Relaxed structures: Sr3YPd8

One point defect at a time was put into Sr3YPd8: Sr vacancy (next to 12 Pd, 3 Sr and 1 Y); Pd vacancy (site 1 of 4); Pd vacancy (site 3 of 4). The perfect cell has 36 atoms. Its lattice was held, and the atoms relaxed.

Sr3YPd8 (Cm), relaxed in r2SCAN:
{"group": "Cm", "cell": {"a": 9.563, "b": 5.521, "c": 9.562, "beta": 109.47}, "sites": [["Pd", "2a", 0.1881, 0, 0.5647], ["Pd", "2a", 0.1889, 0.5, 0.0664], ["Pd", "2a", 0.4373, 0.5, 0.308], ["Pd", "2a", 0.4389, 0, 0.8225], ["Pd", "4b", 0.1852, 0.2479, 0.3079], ["Pd", "4b", 0.1919, 0.247, 0.8226], ["Sr", "2a", 0.0019, 0.5, 0.506], ["Sr", "2a", 0.3753, 0.5, 0.6261], ["Sr", "2a", 0.4998, 0.5, 0.9989], ["Y", "2a", 0.3763, 0, 0.1285]]}

Sr3YPd8 (Cm), relaxed in PBEsol:
{"group": "Cm", "cell": {"a": 9.465, "b": 5.465, "c": 9.467, "beta": 109.47}, "sites": [["Pd", "2a", 0.1882, 0, 0.5648], ["Pd", "2a", 0.1889, 0.5, 0.0662], ["Pd", "2a", 0.4375, 0.5, 0.3085], ["Pd", "2a", 0.4388, 0, 0.8219], ["Pd", "4b", 0.1854, 0.248, 0.3084], ["Pd", "4b", 0.1916, 0.2472, 0.822], ["Sr", "2a", 0.0019, 0.5, 0.5061], ["Sr", "2a", 0.3753, 0.5, 0.6261], ["Sr", "2a", 0.4997, 0.5, 0.999], ["Y", "2a", 0.3763, 0, 0.1287]]}

A neutral Sr vacancy (next to 12 Pd, 3 Sr and 1 Y) in Sr3YPd8 (Cm), 36-atom cell, relaxed in r2SCAN:
35
Lattice="0 9.563 0 8.2818 4.7815 0 -2.7606 -1.5938 -9.0145" pbc="T T T"
Pd 2.769 4.787 -8.386
Pd 0.018 9.553 -8.432
Pd 5.521 9.583 -8.432
Y 2.759 1.615 -7.887
Y 0.017 6.364 -7.887
Y 5.5 6.363 -7.149
Pd 0.043 1.632 -6.27
Pd -1.326 4.003 -6.27
Pd 1.389 3.99 -6.256
Pd -1.388 8.698 -6.263
Pd 1.365 8.777 -6.256
Pd 4.078 8.793 -6.263
Pd 5.523 11.138 -6.256
Pd 4.154 3.914 -6.237
Pd 2.706 6.422 -6.237
Sr -0.007 6.375 -4.36
Sr 2.757 11.151 -4.36
Pd 0.113 3.253 -3.954
Pd 2.628 8.045 -3.928
Pd 5.521 12.598 -3.928
Sr -0.479 0.269 -3.562
Sr 5.515 9.014 -3.562
Sr 3.208 5.04 -3.544
Pd 1.397 2.413 -1.664
Pd 0.028 4.785 -1.664
Pd 1.375 7.224 -1.601
Pd 2.764 9.546 -1.602
Pd 4.183 11.923 -1.601
Pd 6.888 11.965 -1.602
Pd 5.505 4.743 -1.506
Pd 4.099 7.178 -1.506
Pd 6.945 7.198 -1.548
Sr 0.031 0.102 -0.067
Sr 2.635 4.709 -0.073
Sr 5.625 9.539 -0.067

A neutral Sr vacancy (next to 12 Pd, 3 Sr and 1 Y) in Sr3YPd8 (Cm), 36-atom cell, relaxed in PBEsol:
35
Lattice="0 9.4654 0 8.1973 4.7327 0 -2.7324 -1.5776 -8.9257" pbc="T T T"
Pd 2.734 4.734 -8.31
Pd 0.012 9.459 -8.348
Pd 5.465 9.479 -8.348
Y 2.732 1.592 -7.798
Y 0.012 6.302 -7.798
Y 5.45 6.302 -7.164
Pd 0.039 1.613 -6.199
Pd 1.375 3.949 -6.184
Pd 4.111 3.882 -6.177
Pd -1.316 3.96 -6.199
Pd 2.685 6.352 -6.177
Pd -1.374 8.617 -6.195
Pd 1.352 8.687 -6.188
Pd 4.043 8.7 -6.195
Pd 5.467 11.026 -6.188
Sr 2.73 1.575 -4.327
Sr -0.003 6.309 -4.327
Pd 0.102 3.214 -3.905
Pd 2.615 7.957 -3.89
Pd 5.466 12.484 -3.89
Sr -0.435 0.247 -3.51
Sr 3.146 4.972 -3.499
Sr 5.461 8.965 -3.51
Pd 1.38 2.392 -1.633
Pd 0.029 4.732 -1.633
Pd 1.359 7.145 -1.593
Pd 2.726 9.452 -1.593
Pd 4.135 11.803 -1.593
Pd 6.816 11.833 -1.593
Pd 5.453 4.695 -1.51
Pd 4.06 7.107 -1.51
Pd 6.872 7.123 -1.533
Sr 0.023 0.082 -0.059
Sr 2.634 4.676 -0.064
Sr 5.548 9.445 -0.059

A neutral Pd vacancy (site 1 of 4) in Sr3YPd8 (Cm), 36-atom cell, relaxed in r2SCAN:
35
Lattice="0 9.563 0 8.2818 4.7815 0 -2.7606 -1.5938 -9.0145" pbc="T T T"
Sr -0.227 3.316 -8.997
Sr 2.993 8.103 -8.995
Sr 5.518 12.49 -8.997
Pd -0.007 0.006 -8.412
Pd 2.762 4.772 -8.412
Y 0.245 6.517 -7.868
Y 2.518 1.733 -7.835
Y 5.521 6.096 -7.835
Pd -1.413 3.995 -6.277
Pd 4.167 8.781 -6.271
Pd 5.514 11.123 -6.277
Pd -0.034 1.617 -6.231
Pd 4.144 3.943 -6.231
Pd 1.34 3.998 -6.236
Pd 2.797 6.401 -6.24
Pd -1.389 8.724 -6.236
Pd 1.421 8.784 -6.24
Sr -0.008 6.371 -4.508
Sr 5.523 6.383 -4.447
Sr 2.768 11.154 -4.447
Pd -0.012 3.172 -3.93
Pd 5.501 3.185 -3.93
Pd 2.794 7.988 -3.933
Sr 0.001 0.006 -3.351
Sr 2.767 4.779 -3.351
Sr 5.517 9.56 -3.349
Pd 0.001 4.782 -1.667
Pd 1.388 7.177 -1.676
Pd 6.903 11.954 -1.667
Pd 1.35 2.386 -1.575
Pd 4.15 2.418 -1.565
Pd 5.502 4.758 -1.575
Pd 4.136 7.201 -1.567
Pd 6.93 7.167 -1.565
Pd 2.784 9.544 -1.567

A neutral Pd vacancy (site 1 of 4) in Sr3YPd8 (Cm), 36-atom cell, relaxed in PBEsol:
35
Lattice="0 9.4654 0 8.1973 4.7327 0 -2.7324 -1.5776 -8.9257" pbc="T T T"
Sr -0.151 3.24 -8.92
Sr 2.883 7.975 -8.919
Sr 5.463 12.447 -8.92
Pd -0.008 0.009 -8.331
Pd 2.736 4.722 -8.331
Y 2.562 1.674 -7.756
Y 5.464 6.115 -7.756
Y 0.17 6.408 -7.775
Pd -0.028 1.6 -6.165
Pd 4.104 3.908 -6.165
Pd -1.393 3.956 -6.229
Pd 1.332 3.955 -6.172
Pd 2.761 6.332 -6.176
Pd -1.373 8.641 -6.172
Pd 1.4 8.691 -6.176
Pd 4.121 8.689 -6.22
Pd 5.462 11.014 -6.229
Sr 2.734 1.578 -4.402
Sr -0.002 6.309 -4.442
Sr 5.466 6.312 -4.402
Pd -0.017 3.159 -3.889
Pd 2.757 7.902 -3.891
Pd 5.459 12.604 -3.889
Sr 0.001 0.005 -3.325
Sr 2.737 4.731 -3.325
Sr 5.461 9.463 -3.328
Pd 1.34 2.369 -1.574
Pd 4.112 2.385 -1.563
Pd 0 4.737 -1.611
Pd 5.454 4.709 -1.574
Pd 1.369 7.101 -1.625
Pd 4.089 7.12 -1.562
Pd 6.854 7.101 -1.563
Pd 2.746 9.447 -1.562
Pd 6.835 11.829 -1.611

A neutral Pd vacancy (site 3 of 4) in Sr3YPd8 (Cm), 36-atom cell, relaxed in r2SCAN:
35
Lattice="0 9.563 0 8.2818 4.7815 0 -2.7606 -1.5938 -9.0145" pbc="T T T"
Sr -0.054 3.225 -8.939
Pd -0.018 0.033 -8.411
Pd 2.731 4.776 -8.416
Pd 5.593 9.518 -8.362
Y 2.694 1.625 -7.853
Y 5.458 6.279 -7.926
Y 0.048 6.486 -7.917
Pd 4.134 8.773 -6.257
Pd 5.517 11.158 -6.257
Pd -1.403 -0.805 -6.247
Pd -0.016 1.637 -6.213
Pd 1.344 3.979 -6.21
Pd 4.144 3.979 -6.231
Pd 2.755 6.397 -6.248
Pd 1.388 8.767 -6.244
Sr 0.01 6.341 -4.492
Sr 5.54 6.385 -4.504
Sr 2.781 11.154 -4.434
Pd 0.032 3.167 -3.916
Pd 2.776 7.976 -3.927
Pd 5.54 12.728 -3.917
Sr -0.003 9.54 -3.377
Sr 5.531 9.559 -3.388
Sr 2.784 4.792 -3.331
Pd 1.356 2.396 -1.588
Pd 4.158 2.409 -1.584
Pd 0.003 4.76 -1.603
Pd 5.514 4.759 -1.597
Pd 1.408 7.176 -1.595
Pd 4.135 7.189 -1.609
Pd 6.906 7.174 -1.612
Pd 2.768 9.551 -1.588
Pd 6.899 11.949 -1.575
Sr 5.558 9.6 -0.025
Sr 8.26 14.29 -0.022

A neutral Pd vacancy (site 3 of 4) in Sr3YPd8 (Cm), 36-atom cell, relaxed in PBEsol:
35
Lattice="0 9.4654 0 8.1973 4.7327 0 -2.7324 -1.5776 -8.9257" pbc="T T T"
Sr -0.04 3.183 -8.867
Pd -0.018 0.03 -8.33
Pd 2.707 4.727 -8.334
Pd 5.541 9.419 -8.281
Y 2.681 1.602 -7.777
Y 5.411 6.231 -7.837
Y 0.04 6.402 -7.828
Pd -1.389 -0.794 -6.179
Pd -0.025 1.624 -6.153
Pd 1.32 3.944 -6.152
Pd 4.095 3.935 -6.162
Pd 2.724 6.331 -6.181
Pd 1.373 8.684 -6.176
Pd 4.094 8.682 -6.191
Pd 5.462 11.043 -6.19
Sr 0.009 6.286 -4.438
Sr 5.48 6.316 -4.45
Sr 2.748 11.04 -4.393
Pd 0.028 3.138 -3.882
Pd 2.748 7.895 -3.888
Pd 5.485 12.596 -3.877
Sr 5.474 9.462 -3.355
Sr 2.752 4.74 -3.307
Sr -0.003 9.447 -3.341
Pd 1.345 2.373 -1.582
Pd 4.116 2.38 -1.576
Pd 0.004 4.713 -1.591
Pd 5.462 4.711 -1.588
Pd 1.393 7.102 -1.582
Pd 4.093 7.113 -1.598
Pd 6.836 7.102 -1.602
Pd 2.739 9.454 -1.58
Pd 6.831 11.827 -1.557
Sr 5.493 9.494 -0.022
Sr 8.181 14.156 -0.017
